Relaxed structures: BPO4

In BPO4, every O atom was replaced by S or Se. Each began in the structure of BPO4, and the atoms and the lattice relaxed within its symmetry.

BPS4 (I-4), relaxed in PBE (VASP):
{"group": "I-4", "cell": {"a": 5.401, "c": 8.065}, "sites": [["B", "2d", 0, 0.5, 0.75], ["P", "2a", 0, 0, 0], ["S", "8g", 0.2024, 0.7351, 0.87]]}

BPSe4 (I-4), relaxed in PBE (VASP):
{"group": "I-4", "cell": {"a": 5.773, "c": 8.62}, "sites": [["B", "2d", 0, 0.5, 0.75], ["P", "2a", 0, 0, 0], ["Se", "8g", 0.2097, 0.7332, 0.8666]]}
